Crystal record: Co2ZnAs (Fm-3m)

This crystal was derived from Co2ZnGe (Fm-3m) by replacing Ge by As.

Method
VASP relaxed the cell in PBEsol, with PBE PAW potentials (Co, Zn, As), a 520 eV cutoff, Gaussian smearing of 0.1 eV. That geometry also served for r2SCAN+rVV10 (VASP). A copy was also relaxed with the machine-learned potential MACE-MPA-0 and PBE (GPAW).

Computing times, on virtual CPUs of a shared server
Method | k-points | One run
PBEsol (VASP) | 12×12×12 | not given
PBE (GPAW) | 12×12×12 | 3.2 min on 2 CPUs
r2SCAN+rVV10 (VASP) | 12×12×12 | not given
MACE-MPA-0 | n/a | under 1 s on 1 CPU
One run is the wall time to compute the 4-atom cell from scratch, at fixed geometry with those k-points, plus any analysis of its bands, orbitals and charges, which differs between methods.

The density of states is a broadened average over interpolated bands, and can be 20% or more from the value at the Fermi level itself. The Fermi velocity is from interpolated bands, which at times puts it 10 to 20% too low. Bulk Co2ZnAs was computed with parallel spins. At its relaxed geometry under PBEsol, the lower of two antiparallel starts ends about 40 meV per magnetic atom higher, and no other order was tried.

Structure
The crystal is cubic, Fm-3m (No. 225), with a = 5.709 Å. Its sites are Co 8c (1/4, 1/4, 1/4); Zn 4b (0, 0, 1/2); As 4a (0, 0, 0).

Stability
At 0 K, PBEsol finds no imaginary vibration at the zone centre.

Properties
Formation energy (eV/atom): PBEsol gives −0.083, MACE-MPA-0 gives −0.024, PBE gives −0.006
Spin moment per atom (μB): PBEsol gives 0.32, r2SCAN+rVV10 gives 0.41, PBE gives 0.34
Volume per atom (Å³): PBEsol gives 11.63, MACE-MPA-0 gives 12.16, PBE gives 12.22
Bulk modulus (GPa): MACE-MPA-0 gives 172
Density of states at E_F (states/eV per atom): PBEsol gives 0.47, r2SCAN+rVV10 gives 0.38, PBE gives 0.48
Highest phonon at Γ (cm⁻¹): PBEsol gives 229, MACE-MPA-0 gives 208
Mean Fermi velocity (10⁵ m/s): PBEsol gives 4.2, r2SCAN+rVV10 gives 5.2, PBE gives 4.1

It has no band gap in PBEsol, and the states at the Fermi level are mainly Co d.